Relaxed structures: InAl4N5

In InAl4N5, every In atom was replaced by Sc or Ga. Each began in the structure of InAl4N5, and the atoms and the lattice relaxed within its symmetry.

InAl4N5 (Imm2), relaxed in PBEsol (VASP):
{"group": "Imm2", "cell": {"a": 3.167, "b": 15.962, "c": 4.484}, "sites": [["Al", "4d", 0, 0.1053, 0.9999], ["Al", "4d", 0, 0.2964, 0.0023], ["In", "2b", 0, 0.5, 0.004], ["N", "2a", 0, 0, 0.1895], ["N", "4d", 0, 0.2002, 0.2593], ["N", "4d", 0, 0.3881, 0.2668]]}

InAl4N5 (Imm2), relaxed in N12 (VASP):
{"group": "Imm2", "cell": {"a": 3.133, "b": 15.807, "c": 4.438}, "sites": [["Al", "4d", 0, 0.1057, 0.9996], ["Al", "4d", 0, 0.296, 0.0029], ["In", "2b", 0, 0.5, 0.0043], ["N", "2a", 0, 0, 0.1857], ["N", "4d", 0, 0.2001, 0.2601], ["N", "4d", 0, 0.3874, 0.2674]]}

InAl4N5 (Imm2), relaxed in LDA (GPAW):
{"group": "Imm2", "cell": {"a": 3.145, "b": 15.844, "c": 4.453}, "sites": [["Al", "4d", 0, 0.1051, 0.9999], ["Al", "4d", 0, 0.2965, 0.0021], ["In", "2b", 0, 0.5, 0.0039], ["N", "2a", 0, 0, 0.1921], ["N", "4d", 0, 0.2002, 0.2589], ["N", "4d", 0, 0.3886, 0.266]]}

InAl4N5 (Imm2), relaxed in LAK (VASP):
{"group": "Imm2", "cell": {"a": 3.175, "b": 16.025, "c": 4.5}, "sites": [["Al", "4d", 0, 0.1057, 0.9995], ["Al", "4d", 0, 0.2961, 0.0034], ["In", "2b", 0, 0.5, 0.0043], ["N", "2a", 0, 0, 0.1853], ["N", "4d", 0, 0.2001, 0.2597], ["N", "4d", 0, 0.3873, 0.2675]]}

ScAl4N5 (Imm2), relaxed in PBEsol (VASP):
{"group": "Imm2", "cell": {"a": 3.153, "b": 15.96, "c": 4.441}, "sites": [["Al", "4d", 0, 0.1049, 0.0008], ["Al", "4d", 0, 0.2969, 0.9968], ["N", "2a", 0, 0, 0.7927], ["N", "4d", 0, 0.2002, 0.742], ["N", "4d", 0, 0.3909, 0.7398], ["Sc", "2b", 0, 0.5, 0.9984]]}

ScAl4N5 (Imm2), relaxed in N12 (VASP):
{"group": "Imm2", "cell": {"a": 3.118, "b": 15.796, "c": 4.391}, "sites": [["Al", "4d", 0, 0.1052, 0.999], ["Al", "4d", 0, 0.2967, 0.0034], ["N", "2a", 0, 0, 0.2053], ["N", "4d", 0, 0.2002, 0.2583], ["N", "4d", 0, 0.3905, 0.2606], ["Sc", "2b", 0, 0.5, 0.0019]]}

GaAl4N5 (Imm2), relaxed in r2SCAN (VASP):
{"group": "Imm2", "cell": {"a": 3.108, "b": 15.541, "c": 4.392}, "sites": [["Al", "4d", 0, 0.1013, 0], ["Al", "4d", 0, 0.2992, 0.0001], ["Ga", "2b", 0, 0.5, 0.9995], ["N", "2a", 0, 0, 0.7651], ["N", "4d", 0, 0.2001, 0.7479], ["N", "4d", 0, 0.3968, 0.7446]]}

GaAl4N5 (Imm2), relaxed in N12 (VASP):
{"group": "Imm2", "cell": {"a": 3.08, "b": 15.401, "c": 4.352}, "sites": [["Al", "4d", 0, 0.1015, 0.9998], ["Al", "4d", 0, 0.2991, 0.0004], ["Ga", "2b", 0, 0.5, 0.9996], ["N", "2a", 0, 0, 0.2338], ["N", "4d", 0, 0.2001, 0.2526], ["N", "4d", 0, 0.3968, 0.2555]]}

GaAl4N5 (Imm2), relaxed in LDA (GPAW):
{"group": "Imm2", "cell": {"a": 3.101, "b": 15.509, "c": 4.381}, "sites": [["Al", "4d", 0, 0.1016, 0], ["Al", "4d", 0, 0.299, 0.9998], ["Ga", "2b", 0, 0.5, 0.0008], ["N", "2a", 0, 0, 0.2317], ["N", "4d", 0, 0.2002, 0.2525], ["N", "4d", 0, 0.3962, 0.2564]]}

GaAl4N5 (Imm2), relaxed in LAK (VASP):
{"group": "Imm2", "cell": {"a": 3.12, "b": 15.607, "c": 4.41}, "sites": [["Al", "4d", 0, 0.1016, 0.9999], ["Al", "4d", 0, 0.299, 0.0003], ["Ga", "2b", 0, 0.5, 0], ["N", "2a", 0, 0, 0.2327], ["N", "4d", 0, 0.2001, 0.2526], ["N", "4d", 0, 0.3964, 0.2559]]}

GaAl4N5 (Imm2), held on the lattice of InAl4N5, relaxed in r2SCAN (VASP):
{"group": "Imm2", "cell": {"a": 3.161, "b": 15.949, "c": 4.48}, "sites": [["Al", "4d", 0, 0.1013, 0.0004], ["Al", "4d", 0, 0.2992, 0.0005], ["Ga", "2b", 0, 0.5, 0.0005], ["N", "2a", 0, 0, 0.2345], ["N", "4d", 0, 0.2001, 0.2515], ["N", "4d", 0, 0.3968, 0.2551]]}

GaAl4N5 (Imm2), held on the lattice of InAl4N5, relaxed in PBEsol (VASP):
{"group": "Imm2", "cell": {"a": 3.167, "b": 15.962, "c": 4.484}, "sites": [["Al", "4d", 0, 0.1011, 0.9996], ["Al", "4d", 0, 0.2993, 0.9996], ["Ga", "2b", 0, 0.5, 0.9995], ["N", "2a", 0, 0, 0.7636], ["N", "4d", 0, 0.2001, 0.7487], ["N", "4d", 0, 0.3972, 0.7455]]}

GaAl4N5 (Imm2), held on the lattice of InAl4N5, relaxed in N12 (VASP):
{"group": "Imm2", "cell": {"a": 3.133, "b": 15.807, "c": 4.438}, "sites": [["Al", "4d", 0, 0.1015, 0.0002], ["Al", "4d", 0, 0.299, 0.0009], ["Ga", "2b", 0, 0.5, 0.0002], ["N", "2a", 0, 0, 0.2336], ["N", "4d", 0, 0.2001, 0.2519], ["N", "4d", 0, 0.3966, 0.2551]]}
